Relaxed structures: NbVN2

Films of NbVN2 with (11-20) faces were cut to different thicknesses. Each has the bulk's composition, and bare surfaces. Indices refer to the conventional cell of the ordered crystal (P3m1). The in-plane lattice was held at the bulk's, and all atoms relaxed.

The (11-20) surface of NbVN2 (P3m1), 4.6 Å film, relaxed in PBEsol (Quantum ESPRESSO):
12
Lattice="5.6895 0 0 0 5.3168 0 0 0 16.0707" pbc="T T F"
N 0.878 4.448 6.393
N 3.534 0.849 6.496
Nb 5.478 0.755 6.698
V 2.631 4.606 6.887
V 2.829 1.701 8.035
N 0.952 1.835 8.035
N 3.621 3.412 8.035
Nb 5.619 3.637 8.035
V 2.631 4.606 9.184
Nb 5.478 0.755 9.373
N 3.534 0.849 9.575
N 0.878 4.448 9.678

The (11-20) surface of NbVN2 (P3m1), 6.1 Å film, relaxed in PBEsol (Quantum ESPRESSO):
16
Lattice="5.6895 0 0 0 5.3168 0 0 0 17.606" pbc="T T F"
N 0.794 4.442 6.373
N 3.446 0.848 6.484
Nb 5.39 0.711 6.73
V 2.538 4.692 6.907
N 1.017 1.737 7.828
N 3.641 3.512 7.768
Nb 5.654 3.523 8.111
V 2.896 1.803 8.207
V 2.896 4.461 9.399
Nb 5.654 0.864 9.495
N 3.641 0.853 9.838
N 1.017 4.395 9.778
V 2.538 2.033 10.699
Nb 5.39 3.37 10.876
N 3.446 3.506 11.122
N 0.794 1.784 11.232

The (11-20) surface of NbVN2 (P3m1), 7.7 Å film, relaxed in PBEsol (Quantum ESPRESSO):
20
Lattice="5.6895 0 0 0 5.3168 0 0 0 19.1413" pbc="T T F"
N 3.518 0.804 6.366
N 0.827 4.437 6.444
Nb 5.448 0.752 6.696
V 2.599 4.632 6.854
N 0.953 1.817 7.93
V 2.808 1.677 7.964
N 3.516 3.459 7.957
Nb 5.528 3.588 8.08
Nb 5.551 0.883 9.571
N 3.487 1.028 9.571
N 1.025 4.422 9.571
V 2.977 4.502 9.571
Nb 5.528 3.588 11.061
V 2.808 1.677 11.177
N 0.953 1.817 11.212
N 3.516 3.459 11.184
V 2.599 4.632 12.288
Nb 5.448 0.752 12.445
N 0.827 4.437 12.697
N 3.518 0.804 12.776

The (11-20) surface of NbVN2 (P3m1), 9.2 Å film, relaxed in PBEsol (Quantum ESPRESSO):
24
Lattice="5.6895 0 0 0 5.3168 0 0 0 20.6766" pbc="T T F"
N 3.529 0.808 6.43
N 0.848 4.448 6.422
Nb 5.473 0.771 6.692
V 2.614 4.615 6.844
V 2.837 1.684 8.02
N 0.967 1.814 7.967
N 3.523 3.474 8.009
Nb 5.53 3.577 8.036
V 2.773 4.491 9.514
N 3.508 0.907 9.628
Nb 5.514 0.892 9.56
N 0.947 4.419 9.58
N 3.508 3.565 11.048
N 0.947 1.76 11.096
Nb 5.514 3.551 11.117
V 2.773 1.833 11.163
Nb 5.53 0.919 12.641
N 3.523 0.815 12.667
V 2.837 4.343 12.657
N 0.967 4.472 12.71
V 2.614 1.957 13.832
Nb 5.473 3.429 13.985
N 3.529 3.467 14.247
N 0.848 1.79 14.254
